Relaxed structures: AsSe2

In AsSe2, every As atom was replaced by P, Sb or Bi. Each began in the structure of AsSe2, and the atoms and the lattice relaxed within its symmetry.

AsSe2 (C2), relaxed in HSE06+D3 (VASP):
{"group": "C2", "cell": {"a": 15.213, "b": 4.245, "c": 12.208, "beta": 122.79}, "sites": [["As", "4c", 0.135, 0.0523, 0.4485], ["As", "4c", 0.1803, 0.9498, 0.0518], ["Se", "4c", 0.0312, 0.3012, 0.9311], ["Se", "4c", 0.0908, 0.4033, 0.5688], ["Se", "4c", 0.1731, 0.8202, 0.8573], ["Se", "4c", 0.2025, 0.4236, 0.357]]}

AsSe2 (C2), relaxed in rev-vdW-DF2 (VASP) (doubtful: it relaxed to a cell whose proportions differ from the given one's by over 8%):
{"group": "C2", "cell": {"a": 15.812, "b": 3.948, "c": 11.899, "beta": 126.21}, "sites": [["As", "4c", 0.1271, 0.9786, 0.4297], ["As", "4c", 0.1886, 0.9284, 0.0669], ["Se", "4c", 0.0347, 0.3553, 0.9331], ["Se", "4c", 0.0932, 0.4133, 0.5613], ["Se", "4c", 0.1616, 0.8613, 0.8439], ["Se", "4c", 0.202, 0.4136, 0.3453]]}

AsSe2 (C2), relaxed in r2SCAN+D3(BJ) (VASP):
{"group": "C2", "cell": {"a": 15.445, "b": 4.154, "c": 11.931, "beta": 124.26}, "sites": [["As", "4c", 0.132, 0.0356, 0.4401], ["As", "4c", 0.1843, 0.9487, 0.0591], ["Se", "4c", 0.0331, 0.3153, 0.9321], ["Se", "4c", 0.0917, 0.4053, 0.5661], ["Se", "4c", 0.1676, 0.8289, 0.8513], ["Se", "4c", 0.2036, 0.4167, 0.3511]]}

PSe2 (C2), relaxed in HSE06+D3 (VASP):
{"group": "C2", "cell": {"a": 14.629, "b": 4.393, "c": 12.139, "beta": 121.83}, "sites": [["P", "4c", 0.1421, 0.0978, 0.4578], ["P", "4c", 0.1798, 0.9644, 0.0433], ["Se", "4c", 0.0311, 0.2616, 0.9288], ["Se", "4c", 0.0931, 0.391, 0.5727], ["Se", "4c", 0.1784, 0.7999, 0.8655], ["Se", "4c", 0.2026, 0.4357, 0.3651]]}

PSe2 (C2), relaxed in rev-vdW-DF2 (VASP) (doubtful: it relaxed to a cell whose proportions differ from the given one's by over 8%):
{"group": "C2", "cell": {"a": 15.126, "b": 4.107, "c": 11.762, "beta": 124.67}, "sites": [["P", "4c", 0.1355, 0.06, 0.4449], ["P", "4c", 0.1844, 0.9502, 0.0547], ["Se", "4c", 0.0354, 0.2992, 0.9304], ["Se", "4c", 0.0963, 0.4062, 0.569], ["Se", "4c", 0.1676, 0.8116, 0.8527], ["Se", "4c", 0.2019, 0.4232, 0.3523]]}

SbSe2 (C2), relaxed in HSE06+D3 (VASP):
{"group": "C2", "cell": {"a": 16.2, "b": 4.048, "c": 12.343, "beta": 125.23}, "sites": [["Sb", "4c", 0.1205, 0.9093, 0.4226], ["Sb", "4c", 0.1874, 0.9099, 0.0738], ["Se", "4c", 0.0332, 0.4072, 0.9366], ["Se", "4c", 0.0885, 0.4083, 0.558], ["Se", "4c", 0.1641, 0.9075, 0.8489], ["Se", "4c", 0.2062, 0.4083, 0.3505]]}

SbSe2 (started in C2), relaxed in rev-vdW-DF2 (VASP):
{"group": "C2/m", "cell": {"a": 16.487, "b": 4.074, "c": 12.04, "beta": 126.67}, "sites": [["Sb", "4i", 0.1153, 0, 0.4058], ["Sb", "4i", 0.1927, 0, 0.0837], ["Se", "4i", 0.0342, 0.5, 0.9348], ["Se", "4i", 0.0891, 0.5, 0.5526], ["Se", "4i", 0.158, 0, 0.8387], ["Se", "4i", 0.2087, 0.5, 0.3445]]}

SbSe2 (C2), relaxed in r2SCAN+D3(BJ) (VASP):
{"group": "C2", "cell": {"a": 16.296, "b": 4.055, "c": 12.183, "beta": 125.47}, "sites": [["Sb", "4c", 0.1188, 0.9085, 0.4162], ["Sb", "4c", 0.1882, 0.9086, 0.0764], ["Se", "4c", 0.033, 0.4083, 0.9351], ["Se", "4c", 0.0883, 0.4084, 0.556], ["Se", "4c", 0.1631, 0.9083, 0.8454], ["Se", "4c", 0.2082, 0.4084, 0.3489]]}

SbSe2 (C2/m), held on the lattice of AsSe2, relaxed in HSE06+D3 (VASP) (doubtful: the cell's symmetry or starting geometry may have kept it from a lower structure):
{"group": "C2/m", "cell": {"a": 15.214, "b": 4.24, "c": 12.232, "beta": 123.09}, "sites": [["Sb", "4i", 0.1207, 0, 0.4319], ["Sb", "4i", 0.1822, 0, 0.0693], ["Se", "4i", 0.0342, 0.5, 0.9344], ["Se", "4i", 0.0919, 0.5, 0.5651], ["Se", "4i", 0.1685, 0, 0.8506], ["Se", "4i", 0.2005, 0.5, 0.35]]}

SbSe2 (C2/m), held on the lattice of AsSe2, relaxed in rev-vdW-DF2 (VASP) (doubtful: it relaxed to a cell whose proportions differ from the given one's by over 8%):
{"group": "C2/m", "cell": {"a": 15.81, "b": 3.947, "c": 11.899, "beta": 126.18}, "sites": [["Sb", "4i", 0.111, 0, 0.4024], ["Sb", "4i", 0.1914, 0, 0.0864], ["Se", "4i", 0.0315, 0.5, 0.9294], ["Se", "4i", 0.0924, 0.5, 0.558], ["Se", "4i", 0.155, 0, 0.8377], ["Se", "4i", 0.2091, 0.5, 0.3434]]}

SbSe2 (C2/m), held on the lattice of AsSe2, relaxed in r2SCAN+D3(BJ) (VASP) (doubtful: the cell's symmetry or starting geometry may have kept it from a lower structure):
{"group": "C2/m", "cell": {"a": 15.439, "b": 4.158, "c": 11.94, "beta": 124.31}, "sites": [["Sb", "4i", 0.1165, 0, 0.4178], ["Sb", "4i", 0.1859, 0, 0.077], ["Se", "4i", 0.0338, 0.5, 0.9327], ["Se", "4i", 0.0918, 0.5, 0.5607], ["Se", "4i", 0.1642, 0, 0.8449], ["Se", "4i", 0.2051, 0.5, 0.3472]]}
